Orthorhombic AgPbI3 from first principles

The starting structure is a calculated one from the Alexandria database (agm005731094).

Structure relaxed by r2SCAN+D3(BJ) in the program VASP. Also run on that structure: the hybrid HSE06+D3(BJ) (VASP). Relaxed separately: rev-vdW-DF2 (VASP).

Computing times, on virtual CPUs of a shared Intel Xeon server
Method | k-points | One run
r2SCAN+D3(BJ) (VASP) | 6×4×6 | 3.2 min on 6 CPUs
rev-vdW-DF2 (VASP) | 6×4×6 | 2.3 min on 6 CPUs
HSE06+D3(BJ) (VASP) | 3×2×3 | 4.2 min on 12 CPUs
HSE12s (VASP) | 3×2×3 | 4.3 min on 12 CPUs
One run is the wall time to compute the 10-atom cell from scratch, at fixed geometry with those k-points, plus any analysis of its bands, orbitals and charges, which differs between methods.

Spin-orbit coupling is left out of the properties listed below, though the crystal holds I and Pb. The formation energy's elemental references include the I2 molecule.

data_AgPbI3
_symmetry_space_group_name_H-M 'Cmc21'
_symmetry_Int_Tables_number 36
_cell_length_a 4.642
_cell_length_b 23.034
_cell_length_c 7.435
_cell_angle_alpha 90
_cell_angle_beta 90
_cell_angle_gamma 90
loop_
_atom_site_label
_atom_site_fract_x
_atom_site_fract_y
_atom_site_fract_z
Ag1 0 0.1113 0.0068
I1 0 0.0967 0.6296
I2 0 0.2248 0.1684
I3 0 0.5543 0.1384
Pb1 0 0.6574 0.4085

Band gap (eV): r2SCAN+D3(BJ) gives 2.63, HSE06+D3(BJ) gives 3.13, rev-vdW-DF2 gives 2.19
Formation energy (eV/atom): r2SCAN+D3(BJ) gives −0.750, rev-vdW-DF2 gives −0.702
Volume per atom (Å³): r2SCAN+D3(BJ) gives 39.75, rev-vdW-DF2 gives 39.63
Harmonic-mean electron mass (m_e): r2SCAN+D3(BJ) gives 0.523, rev-vdW-DF2 gives 0.473

In r2SCAN+D3(BJ) the gap is nearly direct; the valence edge is mainly I p; the conduction edge is mainly Pb p. The machine-learned potential PET-OMAD-S+D3(BJ) disagrees on the volume per atom, giving 35.47 Å³.

At 0 K, the machine-learned potential PET-OMAD-S+D3(BJ) finds no imaginary vibration in a supercell of 80 atoms.